Ca2Ga2In (Immm)

This crystal was derived from Ca2Zn2In (Immm) by replacing Zn by Ga.

How was it computed?
The geometry is from r2SCAN (500 eV cutoff) under symmetry constraints. Values from the hybrid HSE06 follow a separate relaxation.

Computing times, on virtual CPUs of a shared Intel Xeon server
Method | k-points | One run
r2SCAN | 11×11×11 | 3.4 min on 1 CPU
r2SCAN+SOC | 11×11×11 | 3.6 min on 2 CPUs
HSEsol | 9×9×9 | 1.8 min on 8 CPUs
HSE06 | 9×9×9 | 83 s on 8 CPUs
One run is the wall time to compute the 5-atom cell from scratch, at fixed geometry with those k-points, plus any analysis of its bands, orbitals and charges, which differs between methods.

The plasma energy is the unscreened one, from the bands' slopes on the Fermi surface, which was sampled on a fine grid of its own, and not on the k-mesh. It is not the plasmon's energy, which is shifted by transitions between bands. Among metals that have been measured, Drude fits to optical data mostly come within 10% of such values for simple and noble metals. They are up to about 40% lower for transition metals and their compounds, and lower still for strongly correlated ones. The mean over directions is a root mean square. The resistivity is only the part that phonons cause in a perfect, ordered crystal, by the Boltzmann equation with harmonic phonons and no thermal expansion. In tests, half of 74 compounds measured 1.1 to 2 times r2SCAN's value, or 1.2 to 2.1 times PBEsol's, in part from their defects. A quarter measured more, carbides often several times as much, and a few about a third less than was computed. The mean over directions is the inverse of the mean conductivity, and is near a polycrystal's value. HSE06 tends to make a metal's bands too wide and its moments too large, so a GGA is often nearer to measurement.

What does the calculation predict?
Method | Formation energy (eV/atom) | Volume per atom (Å³) | Resistivity from phonons at 300 K (mean over directions), in μΩ cm | Drude plasma energy (mean over directions), in eV
r2SCAN | −0.499 | 24.87 | 29.0 | 5.27
HSE06 | −0.428 | 25.43 | n/a | n/a

It has no band gap in r2SCAN. It has none in HSEsol or HSE06 either.

What is known of its stability?
At 0 K, r2SCAN finds no imaginary vibration in a supercell of 320 atoms.

Where are the atoms?
The crystal is orthorhombic (Immm). Its primitive cell in POSCAR format:
Ca2Ga2In
1.0
-2.1907 2.988 4.7498
2.1907 -2.988 4.7498
2.1907 2.988 -4.7498
Ca Ga In
2 2 1
Direct
0.2904 0.2904 0
0.7096 0.7096 0
0.2883 0 0.2883
0.7117 0 0.7117
0 0.5 0.5